Relaxed structures: Au2Pb

In Au2Pb, a fraction x of the Pb atoms was replaced by Ge. Every composition used one cell of 12 atoms with 4 of these sites, and the atoms and the lattice relaxed.

Au2Pb (I41/amd), relaxed in r2SCAN (our DFT code) (doubtful: the k-mesh, or the interpolation on it, may be too coarse):
{"group": "I4_1/amd", "origin": 2, "cell": {"a": 5.716, "c": 7.96}, "sites": [["Au", "8c", 0, 0, 0], ["Pb", "4b", 0, 0.25, 0.375]]}

Au2Pb (I41/amd), relaxed in PBEsol (our DFT code) (doubtful: the k-mesh, or the interpolation on it, may be too coarse):
{"group": "I4_1/amd", "origin": 2, "cell": {"a": 5.649, "c": 7.886}, "sites": [["Au", "8c", 0, 0, 0], ["Pb", "4b", 0, 0.25, 0.375]]}

Au2Pb (I41/amd), relaxed in PBE (GPAW) (doubtful: the k-mesh, or the interpolation on it, may be too coarse):
{"group": "I4_1/amd", "origin": 2, "cell": {"a": 5.786, "c": 8.026}, "sites": [["Au", "8c", 0, 0, 0], ["Pb", "4b", 0, 0.25, 0.375]]}

Au2Pb (I41/amd), relaxed in r2SCAN+SOC (our DFT code) (doubtful: the k-mesh, or the interpolation on it, may be too coarse):
{"group": "I4_1/amd", "origin": 2, "cell": {"a": 5.71, "c": 7.909}, "sites": [["Au", "8c", 0, 0, 0], ["Pb", "4b", 0, 0.25, 0.375]]}

Au2Pb (I41/amd), relaxed in WC (SIESTA) (doubtful: the k-mesh, or the interpolation on it, may be too coarse):
{"group": "I4_1/amd", "origin": 2, "cell": {"a": 5.69, "c": 7.92}, "sites": [["Au", "8c", 0, 0, 0], ["Pb", "4b", 0, 0.25, 0.375]]}

Au8Pb3Ge (P-4m2), unstable to distortion according to a learned potential, relaxed in PBEsol (our DFT code) (doubtful: the k-mesh, or the interpolation on it, may be too coarse):
{"group": "P-4m2", "cell": {"a": 5.596, "c": 7.851}, "sites": [["Au", "4j", 0, 0.2521, 0.8768], ["Au", "4k", 0.2523, 0.5, 0.628], ["Ge", "1b", 0.5, 0.5, 0], ["Pb", "1d", 0, 0, 0.5], ["Pb", "2g", 0, 0.5, 0.2378]]}

Au4PbGe (I-4m2), relaxed in r2SCAN (our DFT code) (doubtful: the k-mesh, or the interpolation on it, may be too coarse):
{"group": "I-4m2", "cell": {"a": 5.635, "c": 7.798}, "sites": [["Au", "8i", 0, 0.2499, 0.6242], ["Ge", "2c", 0, 0.5, 0.25], ["Pb", "2a", 0, 0, 0]]}

Au4PbGe (I-4m2), relaxed in PBEsol (our DFT code) (doubtful: the k-mesh, or the interpolation on it, may be too coarse):
{"group": "I-4m2", "cell": {"a": 5.565, "c": 7.75}, "sites": [["Au", "8i", 0, 0.2498, 0.6244], ["Ge", "2c", 0, 0.5, 0.25], ["Pb", "2a", 0, 0, 0]]}

Au4PbGe (I-4m2), relaxed in PBE (GPAW) (doubtful: the k-mesh, or the interpolation on it, may be too coarse):
{"group": "I-4m2", "cell": {"a": 5.697, "c": 7.886}, "sites": [["Au", "8i", 0, 0.2499, 0.6243], ["Ge", "2c", 0, 0.5, 0.25], ["Pb", "2a", 0, 0, 0]]}

Au4PbGe (I-4m2), relaxed in r2SCAN+SOC (our DFT code) (doubtful: the k-mesh, or the interpolation on it, may be too coarse):
{"group": "I-4m2", "cell": {"a": 5.601, "c": 7.824}, "sites": [["Au", "8i", 0, 0.2496, 0.6245], ["Ge", "2c", 0, 0.5, 0.25], ["Pb", "2a", 0, 0, 0]]}

Au4PbGe (I-4m2), relaxed in WC (SIESTA) (doubtful: the k-mesh, or the interpolation on it, may be too coarse):
{"group": "I-4m2", "cell": {"a": 5.611, "c": 7.78}, "sites": [["Au", "8i", 0, 0.2499, 0.6242], ["Ge", "2c", 0, 0.5, 0.25], ["Pb", "2a", 0, 0, 0]]}

Au8PbGe3 (P-4m2), unstable to distortion according to a learned potential, relaxed in PBEsol (our DFT code) (doubtful: the k-mesh, or the interpolation on it, may be too coarse):
{"group": "P-4m2", "cell": {"a": 5.474, "c": 7.861}, "sites": [["Au", "4j", 0, 0.2499, 0.6262], ["Au", "4k", 0.2529, 0.5, 0.8736], ["Ge", "1c", 0.5, 0.5, 0.5], ["Ge", "2g", 0, 0.5, 0.3062], ["Pb", "1a", 0, 0, 0]]}

Au2Ge (I41/amd), relaxed in r2SCAN (our DFT code) (doubtful: the k-mesh, or the interpolation on it, may be too coarse):
{"group": "I4_1/amd", "origin": 2, "cell": {"a": 5.575, "c": 7.585}, "sites": [["Au", "8c", 0, 0, 0], ["Ge", "4b", 0, 0.25, 0.375]]}

Au2Ge (I41/amd), relaxed in PBEsol (our DFT code) (doubtful: the k-mesh, or the interpolation on it, may be too coarse):
{"group": "I4_1/amd", "origin": 2, "cell": {"a": 5.48, "c": 7.622}, "sites": [["Au", "8c", 0, 0, 0], ["Ge", "4b", 0, 0.25, 0.375]]}

Au2Ge (I41/amd), relaxed in r2SCAN+SOC (our DFT code) (doubtful: the k-mesh, or the interpolation on it, may be too coarse):
{"group": "I4_1/amd", "origin": 2, "cell": {"a": 5.541, "c": 7.608}, "sites": [["Au", "8c", 0, 0, 0], ["Ge", "4b", 0, 0.25, 0.375]]}
